Relaxed structures: Lu2O3

Films of Lu2O3 were cut with (0001) or (10-11) faces. Each has the bulk's composition, and bare surfaces. The in-plane lattice was held at the bulk's, and all atoms relaxed.

The (0001) surface of Lu2O3 (P-3m1), 11.4 Å film, relaxed in vdW-DF-C09 (SIESTA):
10
Lattice="3.5685 0 0 -1.7842 3.0904 0 0 0 22.7645" pbc="T T F"
O 0 1.03 6.444
Lu 1.784 2.06 7.099
O 1.784 0 8.529
Lu 0 1.03 9.941
O 1.784 2.06 10.546
O 0 1.03 12.218
Lu 1.784 2.06 12.824
O 1.784 0 14.235
Lu 0 1.03 15.666
O 1.784 2.06 16.321

The (10-11) surface of Lu2O3 (P-3m1), 8.1 Å film, relaxed in PBEsol (GPAW):
15
Lattice="3.5597 0 0 -1.7799 6.4945 0 0 0 20.1229" pbc="T T F"
O 0.89 4.34 6.474
Lu -0.89 5.331 7.134
O 2.67 0.85 7.443
Lu 0.89 2.447 7.636
O -0.89 3.47 8.264
O -0.89 5.901 9.185
Lu 2.67 0.444 9.768
O 0.89 2.195 10.061
Lu -0.89 3.946 10.355
O 0.89 4.983 10.938
O 2.67 0.92 11.859
Lu 0.89 1.943 12.487
O -0.89 3.54 12.68
Lu 0.89 5.553 12.989
O 0.89 0.05 13.649

The (10-11) surface of Lu2O3 (P-3m1), 8.1 Å film, relaxed in vdW-DF-C09 (SIESTA):
15
Lattice="3.5685 0 0 -1.7842 6.4955 0 0 0 20.1229" pbc="T T F"
O 0.892 4.336 6.461
Lu -0.892 5.341 7.124
O 2.676 0.83 7.429
Lu 0.892 2.444 7.622
O -0.892 3.464 8.26
O -0.892 5.903 9.184
Lu 2.676 0.45 9.767
O 0.892 2.195 10.061
Lu -0.892 3.94 10.356
O 0.892 4.983 10.939
O 2.676 0.927 11.862
Lu 0.892 1.946 12.501
O -0.892 3.56 12.694
Lu 0.892 5.545 12.999
O 0.892 0.055 13.662
